Relaxed structures: Ag3VSSe3

In Ag3VSSe3, every Ag atom was replaced by Cu or Au. Each began in the structure of Ag3VSSe3, and the atoms and the lattice relaxed within its symmetry.

Ag3VSSe3 (R3m), relaxed in r2SCAN+rVV10 (our DFT code):
{"group": "R3m", "cell": {"a": 8.378, "c": 10.853}, "sites": [["Ag", "9b", 0.1674, 0.3348, 0.0022], ["S", "3a", 0, 0, 0.9635], ["Se", "9b", 0.021, 0.5105, 0.9062], ["V", "3a", 0, 0, 0.1676]]}

Ag3VSSe3 (R3m), relaxed in LDA (SIESTA):
{"group": "R3m", "cell": {"a": 8.205, "c": 10.804}, "sites": [["Ag", "9b", 0.1674, 0.3348, 0.0023], ["S", "3a", 0, 0, 0.9628], ["Se", "9b", 0.0108, 0.5054, 0.9063], ["V", "3a", 0, 0, 0.1675]]}

Cu3VSSe3 (R3m), relaxed in r2SCAN+rVV10 (our DFT code):
{"group": "R3m", "cell": {"a": 7.689, "c": 9.655}, "sites": [["Cu", "9b", 0.0058, 0.5029, 0.6669], ["S", "3a", 0, 0, 0.9403], ["Se", "9b", 0.1667, 0.3334, 0.2486], ["V", "3a", 0, 0, 0.1693]]}

Au3VSSe3 (R3m), relaxed in r2SCAN+rVV10 (our DFT code):
{"group": "R3m", "cell": {"a": 8.245, "c": 10.487}, "sites": [["Au", "9b", 0.0004, 0.5002, 0.6667], ["S", "3a", 0, 0, 0.9547], ["Se", "9b", 0.0097, 0.5049, 0.9107], ["V", "3a", 0, 0, 0.1689]]}

Au3VSSe3 (R3m), relaxed in LDA (SIESTA):
{"group": "R3m", "cell": {"a": 8.136, "c": 10.581}, "sites": [["Au", "9b", 0.0008, 0.5004, 0.6668], ["S", "3a", 0, 0, 0.9574], ["Se", "9b", 0.0005, 0.5003, 0.9097], ["V", "3a", 0, 0, 0.1692]]}

Au3VSSe3 (R3m), held on the lattice of Ag3VSSe3, relaxed in HSE06 (our DFT code):
{"group": "R3m", "cell": {"a": 8.634, "c": 11.037}, "sites": [["Au", "9b", 0.0008, 0.5004, 0.6674], ["S", "3a", 0, 0, 0.9678], ["Se", "9b", 0.0324, 0.5162, 0.9059], ["V", "3a", 0, 0, 0.1682]]}

Au3VSSe3 (R3m), held on the lattice of Ag3VSSe3, relaxed in PBEsol (our DFT code):
{"group": "R3m", "cell": {"a": 8.346, "c": 10.672}, "sites": [["Au", "9b", 0.0018, 0.5009, 0.6674], ["S", "3a", 0, 0, 0.9585], ["Se", "9b", 0.0173, 0.5087, 0.909], ["V", "3a", 0, 0, 0.1685]]}

Au3VSSe3 (R3m), held on the lattice of Ag3VSSe3, relaxed in r2SCAN (our DFT code):
{"group": "R3m", "cell": {"a": 8.503, "c": 10.926}, "sites": [["Au", "9b", 0.0009, 0.5005, 0.667], ["S", "3a", 0, 0, 0.9639], ["Se", "9b", 0.0234, 0.5117, 0.9074], ["V", "3a", 0, 0, 0.1689]]}

Au3VSSe3 (R3m), held on the lattice of Ag3VSSe3, relaxed in r2SCAN+rVV10 (our DFT code):
{"group": "R3m", "cell": {"a": 8.378, "c": 10.853}, "sites": [["Au", "9b", 0.167, 0.334, 0.0008], ["S", "3a", 0, 0, 0.9623], ["Se", "9b", 0.0172, 0.5086, 0.9076], ["V", "3a", 0, 0, 0.1687]]}
